Relaxed structures: C10H10O4S2

In C10H10O4S2, every S atom was replaced by Se or Te. Each began in the structure of C10H10O4S2, and the atoms and the lattice relaxed within its symmetry.

C10H10O4Se2 (P-1), relaxed in HSE06+D3 (VASP):
{"group": "P-1", "cell": {"a": 5.532, "b": 6.819, "c": 7.854, "alpha": 82.38, "beta": 70.38, "gamma": 79.66}, "sites": [["C", "2i", 0.2438, 0.0886, 0.5482], ["C", "2i", 0.3087, 0.9004, 0.6257], ["C", "2i", 0.3564, 0.4643, 0.8148], ["C", "2i", 0.4169, 0.258, 0.8962], ["C", "2i", 0.4338, 0.1894, 0.4219], ["H", "2i", 0.0422, 0.1563, 0.5888], ["H", "2i", 0.1561, 0.8271, 0.7238], ["H", "2i", 0.2389, 0.462, 0.7282], ["H", "2i", 0.2471, 0.5615, 0.9234], ["H", "2i", 0.2695, 0.0315, 0.0318], ["O", "2i", 0.2141, 0.1689, 0.9797], ["O", "2i", 0.3591, 0.8182, 0.116], ["Se", "2i", 0.3154, 0.4449, 0.325]]}

C10H10O4Se2 (P-1), relaxed in rVV10 (our DFT code):
{"group": "P-1", "cell": {"a": 5.5, "b": 6.844, "c": 7.697, "alpha": 83.95, "beta": 70.48, "gamma": 79.1}, "sites": [["C", "2i", 0.2383, 0.0899, 0.5472], ["C", "2i", 0.3051, 0.9014, 0.624], ["C", "2i", 0.3496, 0.4669, 0.8179], ["C", "2i", 0.4127, 0.2605, 0.8979], ["C", "2i", 0.432, 0.1893, 0.4227], ["H", "2i", 0.033, 0.1584, 0.5867], ["H", "2i", 0.1504, 0.8286, 0.7207], ["H", "2i", 0.2316, 0.4661, 0.7277], ["H", "2i", 0.2405, 0.5687, 0.9295], ["H", "2i", 0.2671, 0.0337, 0.0302], ["O", "2i", 0.2065, 0.1718, 0.9798], ["O", "2i", 0.359, 0.8174, 0.1143], ["Se", "2i", 0.3109, 0.4484, 0.3258]]}

C10H10O4Se2 (P-1), relaxed in r2SCAN+D3(BJ) (our DFT code):
{"group": "P-1", "cell": {"a": 5.483, "b": 6.77, "c": 7.679, "alpha": 83.81, "beta": 71.08, "gamma": 79.82}, "sites": [["C", "2i", 0.2416, 0.0899, 0.5478], ["C", "2i", 0.3067, 0.9009, 0.6247], ["C", "2i", 0.3529, 0.4655, 0.8163], ["C", "2i", 0.4144, 0.2587, 0.8972], ["C", "2i", 0.4336, 0.1901, 0.4225], ["H", "2i", 0.0389, 0.1588, 0.5875], ["H", "2i", 0.1532, 0.8277, 0.7217], ["H", "2i", 0.2326, 0.4634, 0.7281], ["H", "2i", 0.2463, 0.566, 0.9273], ["H", "2i", 0.2691, 0.0331, 0.0307], ["O", "2i", 0.2098, 0.1705, 0.9797], ["O", "2i", 0.3604, 0.8186, 0.1144], ["Se", "2i", 0.3151, 0.4476, 0.3264]]}

C10H10O4Te2 (P-1), relaxed in rVV10 (our DFT code):
{"group": "P-1", "cell": {"a": 5.55, "b": 6.702, "c": 8.379, "alpha": 88.55, "beta": 71.28, "gamma": 82.9}, "sites": [["C", "2i", 0.0558, 0.0992, 0.6269], ["C", "2i", 0.1494, 0.8196, 0.4273], ["C", "2i", 0.1687, 0.4515, 0.1704], ["C", "2i", 0.2039, 0.9201, 0.5545], ["C", "2i", 0.3069, 0.2511, 0.0961], ["H", "2i", 0.03, 0.5613, 0.753], ["H", "2i", 0.103, 0.1724, 0.7259], ["H", "2i", 0.1697, 0.5595, 0.0693], ["H", "2i", 0.2903, 0.016, 0.9772], ["H", "2i", 0.3627, 0.8608, 0.599], ["O", "2i", 0.1789, 0.1468, 0.0256], ["O", "2i", 0.4749, 0.8097, 0.8974], ["Te", "2i", 0.3897, 0.5482, 0.323]]}

C10H10O4Te2 (P-1), relaxed in r2SCAN+D3(BJ) (our DFT code):
{"group": "P-1", "cell": {"a": 5.664, "b": 6.8, "c": 8.16, "alpha": 85.37, "beta": 70.69, "gamma": 80.45}, "sites": [["C", "2i", 0.2465, 0.0806, 0.5455], ["C", "2i", 0.3182, 0.8988, 0.6192], ["C", "2i", 0.3454, 0.4507, 0.8218], ["C", "2i", 0.4067, 0.2498, 0.8996], ["C", "2i", 0.4271, 0.1833, 0.4257], ["H", "2i", 0.0472, 0.141, 0.5829], ["H", "2i", 0.1729, 0.8241, 0.7122], ["H", "2i", 0.2341, 0.442, 0.737], ["H", "2i", 0.2374, 0.5543, 0.9251], ["H", "2i", 0.2737, 0.0246, 0.0234], ["O", "2i", 0.2127, 0.1557, 0.9729], ["O", "2i", 0.3749, 0.819, 0.1068], ["Te", "2i", 0.2952, 0.4572, 0.3214]]}

C10H10O4Se2 (P-1), held on the lattice of C10H10O4S2, relaxed in HSE06+D3 (VASP):
{"group": "P-1", "cell": {"a": 5.528, "b": 6.824, "c": 7.549, "alpha": 80.76, "beta": 70.89, "gamma": 76.81}, "sites": [["C", "2i", 0.2399, 0.0918, 0.5427], ["C", "2i", 0.309, 0.8992, 0.6226], ["C", "2i", 0.3538, 0.4704, 0.8131], ["C", "2i", 0.4103, 0.2599, 0.8988], ["C", "2i", 0.4298, 0.1935, 0.4198], ["H", "2i", 0.036, 0.1631, 0.5781], ["H", "2i", 0.1569, 0.8248, 0.7184], ["H", "2i", 0.2409, 0.5695, 0.9237], ["H", "2i", 0.2417, 0.4776, 0.7163], ["H", "2i", 0.2677, 0.0324, 0.0335], ["O", "2i", 0.208, 0.176, 0.9809], ["O", "2i", 0.3632, 0.8236, 0.1116], ["Se", "2i", 0.3111, 0.4561, 0.3193]]}

C10H10O4Se2 (P-1), held on the lattice of C10H10O4S2, relaxed in r2SCAN+D3(BJ) (our DFT code):
{"group": "P-1", "cell": {"a": 5.475, "b": 6.785, "c": 7.382, "alpha": 82.07, "beta": 71.51, "gamma": 77.12}, "sites": [["C", "2i", 0.2376, 0.0925, 0.5426], ["C", "2i", 0.3071, 0.8995, 0.6224], ["C", "2i", 0.3508, 0.4706, 0.8144], ["C", "2i", 0.4082, 0.2603, 0.8997], ["C", "2i", 0.4295, 0.1938, 0.4202], ["H", "2i", 0.0324, 0.1639, 0.578], ["H", "2i", 0.1543, 0.8252, 0.7178], ["H", "2i", 0.2383, 0.477, 0.7148], ["H", "2i", 0.2386, 0.5721, 0.9272], ["H", "2i", 0.2665, 0.0341, 0.0328], ["O", "2i", 0.2035, 0.1775, 0.9812], ["O", "2i", 0.3642, 0.8244, 0.1103], ["Se", "2i", 0.31, 0.4569, 0.3198]]}
